Relaxed structures: Ba3Nb2O8

In Ba3Nb2O8, one Ba atom in 6 (4-fold site) was replaced by Sr or Cs. All runs used one cell of 26 atoms, in which the atoms and the lattice relaxed.

Sr substituting for Ba (4-fold site) in Ba3Nb2O8 (R-3m), 1 in 6, relaxed in r2SCAN:
26
Lattice="-6.0385 0 0 3.0192 -5.2295 0 3.0192 -1.7432 14.0921" pbc="T T T"
O 0 -3.486 0.28
Nb -3.019 -1.743 1.448
O -3.019 -3.475 2.101
O -4.519 -0.877 2.101
O -1.519 -0.877 2.101
Ba 0 -3.486 2.817
Ba 3.019 -5.229 4.214
O 0 -5.224 4.91
O -1.505 -2.617 4.91
O 1.505 -2.617 4.91
Nb -3.019 -1.743 5.517
O 3.019 -5.229 6.822
Ba 0 -3.486 7.079
O -3.019 -1.743 7.349
Nb 3.019 -5.229 8.66
O -1.502 -4.353 9.274
O 1.502 -4.353 9.274
O 0 -1.752 9.274
Ba -3.019 -1.743 9.909
Sr 0 -3.486 11.219
O 1.506 -6.103 11.933
O 4.533 -6.103 11.933
O 3.019 -3.482 11.933
Nb 3.019 -5.229 12.538
O 0 -3.486 13.69
Ba -3.019 -1.743 14.05

Sr substituting for Ba (4-fold site) in Ba3Nb2O8 (R-3m), 1 in 6, relaxed in PBEsol:
26
Lattice="-5.9895 0 0 2.9947 -5.187 0 2.9947 -1.729 13.9688" pbc="T T T"
O 0 -3.458 0.29
Nb -2.995 -1.729 1.439
O -2.995 -3.46 2.089
O -4.494 -0.863 2.089
O -1.495 -0.863 2.089
Ba 0 -3.458 2.798
Ba 2.995 -5.187 4.173
O 0 -5.168 4.863
O -1.481 -2.603 4.863
O 1.481 -2.603 4.863
Nb -2.995 -1.729 5.466
O 2.995 -5.187 6.746
Ba 0 -3.458 7.015
O -2.995 -1.729 7.296
Nb 2.995 -5.187 8.581
O -1.479 -4.312 9.193
O 1.479 -4.312 9.193
O 0 -1.751 9.193
Ba -2.995 -1.729 9.824
Sr 0 -3.458 11.117
O 1.482 -6.061 11.827
O 4.508 -6.061 11.827
O 2.995 -3.44 11.827
Nb 2.995 -5.187 12.428
O 0 -3.458 13.561
Ba -2.995 -1.729 13.929

Sr substituting for Ba (4-fold site) in Ba3Nb2O8 (R-3m), 1 in 6, relaxed in HSE06:
26
Lattice="-6.0733 0 0 3.0366 -5.2596 0 3.0366 -1.7532 13.9849" pbc="T T T"
O 0 -3.506 0.284
Nb -3.037 -1.753 1.432
O -3.037 -3.481 2.073
O -4.533 -0.889 2.073
O -1.54 -0.889 2.073
Ba 0 -3.506 2.81
Ba 3.037 -5.26 4.168
O 0 -5.269 4.883
O -1.527 -2.625 4.883
O 1.527 -2.625 4.883
Nb -3.037 -1.753 5.481
O 3.037 -5.26 6.764
Ba 0 -3.506 7.023
O -3.037 -1.753 7.298
Nb 3.037 -5.26 8.586
O -1.523 -4.386 9.189
O 1.523 -4.386 9.189
O 0 -1.747 9.189
Ba -3.037 -1.753 9.851
Sr 0 -3.506 11.119
O 1.527 -6.131 11.855
O 4.546 -6.131 11.855
O 3.037 -3.517 11.855
Nb 3.037 -5.26 12.45
O 0 -3.506 13.583
Ba -3.037 -1.753 13.945

Cs substituting for Ba (4-fold site) in Ba3Nb2O8 (R-3m), 1 in 6, spin-polarized, relaxed in r2SCAN:
26
Lattice="-6.1044 0 0 3.0522 -5.2866 0 3.0522 -1.7622 14.5086" pbc="T T T"
Ba 3.052 -5.287 0.036
O 0 -3.524 0.342
Nb -3.052 -1.762 1.68
O -3.052 -3.529 2.259
O -4.582 -0.879 2.259
O -1.522 -0.879 2.259
Ba 0 -3.524 2.95
Ba 3.052 -5.287 4.307
O 0 -5.308 5.048
O -1.545 -2.633 5.048
O 1.545 -2.633 5.048
Nb -3.052 -1.762 5.685
O 3.052 -5.287 6.822
Ba 0 -3.524 7.229
O -3.052 -1.762 7.535
Nb 3.052 -5.287 8.662
O -1.545 -4.416 9.267
O 1.545 -4.416 9.267
O 0 -1.741 9.267
Ba -3.052 -1.762 10.216
Cs 0 -3.524 11.595
O 1.535 -6.162 12.398
O 4.569 -6.162 12.398
O 3.052 -3.535 12.398
Nb 3.052 -5.287 13.004
O 0 -3.524 14.378

Cs substituting for Ba (4-fold site) in Ba3Nb2O8 (R-3m), 1 in 6, spin-polarized, relaxed in PBEsol:
26
Lattice="-6.0522 0 0 3.0261 -5.2413 0 3.0261 -1.7471 14.3458" pbc="T T T"
Ba 3.026 -5.241 0.023
O 0 -3.494 0.347
Nb -3.026 -1.747 1.657
O -3.026 -3.512 2.236
O -4.555 -0.865 2.236
O -1.498 -0.865 2.236
Ba 0 -3.494 2.92
Ba 3.026 -5.241 4.256
O 0 -5.248 4.984
O -1.519 -2.617 4.984
O 1.519 -2.617 4.984
Nb -3.026 -1.747 5.622
O 3.026 -5.241 6.743
Ba 0 -3.494 7.151
O -3.026 -1.747 7.466
Nb 3.026 -5.241 8.579
O -1.517 -4.37 9.176
O 1.517 -4.37 9.176
O 0 -1.742 9.176
Ba -3.026 -1.747 10.116
Cs 0 -3.494 11.467
O 1.51 -6.117 12.248
O 4.542 -6.117 12.248
O 3.026 -3.491 12.248
Nb 3.026 -5.241 12.848
O 0 -3.494 14.197
